Relaxed structures: Mg2Zn4S2TeSe3

In Mg2Zn4S2TeSe3, every Mg atom was replaced by Be, Ca or Cd. Each began in the structure of Mg2Zn4S2TeSe3, and the atoms and the lattice relaxed within its symmetry.

Ca2Zn4S2TeSe3 (C2), relaxed in PBEsol:
{"group": "C2", "cell": {"a": 5.837, "b": 18.078, "c": 5.836, "beta": 90.81}, "sites": [["Ca", "4c", 0.2498, 0.923, 0.2474], ["S", "2a", 0, 0.5163, 0], ["S", "2b", 0, 0.0155, 0.5], ["Se", "2a", 0, 0.8185, 0], ["Se", "2b", 0, 0.3194, 0.5], ["Se", "2b", 0, 0.6631, 0.5], ["Te", "2a", 0, 0.1638, 0], ["Zn", "4c", 0.2394, 0.7449, 0.7385], ["Zn", "4c", 0.2411, 0.5838, 0.2597]]}

Cd2Zn4S2TeSe3 (C2), relaxed in r2SCAN:
{"group": "C2", "cell": {"a": 5.791, "b": 17.53, "c": 5.789, "beta": 90.41}, "sites": [["Cd", "4c", 0.2499, 0.4224, 0.7445], ["S", "2a", 0, 0.5074, 0], ["S", "2b", 0, 0.0092, 0.5], ["Se", "2a", 0, 0.1634, 0], ["Se", "2a", 0, 0.8283, 0], ["Se", "2b", 0, 0.3264, 0.5], ["Te", "2b", 0, 0.6641, 0.5], ["Zn", "4c", 0.2401, 0.2492, 0.2378], ["Zn", "4c", 0.2417, 0.079, 0.7605]]}

Cd2Zn4S2TeSe3 (C2), relaxed in PBEsol:
{"group": "C2", "cell": {"a": 5.75, "b": 17.395, "c": 5.749, "beta": 90.41}, "sites": [["Cd", "4c", 0.2499, 0.4226, 0.7443], ["S", "2a", 0, 0.5071, 0], ["S", "2b", 0, 0.0091, 0.5], ["Se", "2a", 0, 0.1633, 0], ["Se", "2a", 0, 0.8286, 0], ["Se", "2b", 0, 0.3266, 0.5], ["Te", "2b", 0, 0.6641, 0.5], ["Zn", "4c", 0.2401, 0.2494, 0.2375], ["Zn", "4c", 0.2419, 0.0787, 0.7606]]}

Cd2Zn4S2TeSe3 (C2), held on the lattice of Mg2Zn4S2TeSe3, relaxed in r2SCAN:
{"group": "C2", "cell": {"a": 5.748, "b": 17.203, "c": 5.746, "beta": 90.24}, "sites": [["Cd", "4c", 0.2499, 0.9225, 0.2439], ["S", "2a", 0, 0.5097, 0], ["S", "2b", 0, 0.0075, 0.5], ["Se", "2a", 0, 0.8262, 0], ["Se", "2b", 0, 0.3284, 0.5], ["Se", "2b", 0, 0.6633, 0.5], ["Te", "2a", 0, 0.1642, 0], ["Zn", "4c", 0.24, 0.7492, 0.7372], ["Zn", "4c", 0.2418, 0.5787, 0.2609]]}

Cd2Zn4S2TeSe3 (C2), held on the lattice of Mg2Zn4S2TeSe3, relaxed in PBEsol:
{"group": "C2", "cell": {"a": 5.717, "b": 17.132, "c": 5.715, "beta": 90.33}, "sites": [["Cd", "4c", 0.2499, 0.4227, 0.7438], ["S", "2a", 0, 0.5071, 0], ["S", "2b", 0, 0.0095, 0.5], ["Se", "2a", 0, 0.1632, 0], ["Se", "2a", 0, 0.8287, 0], ["Se", "2b", 0, 0.3264, 0.5], ["Te", "2b", 0, 0.6641, 0.5], ["Zn", "4c", 0.24, 0.2494, 0.237], ["Zn", "4c", 0.242, 0.0785, 0.7609]]}
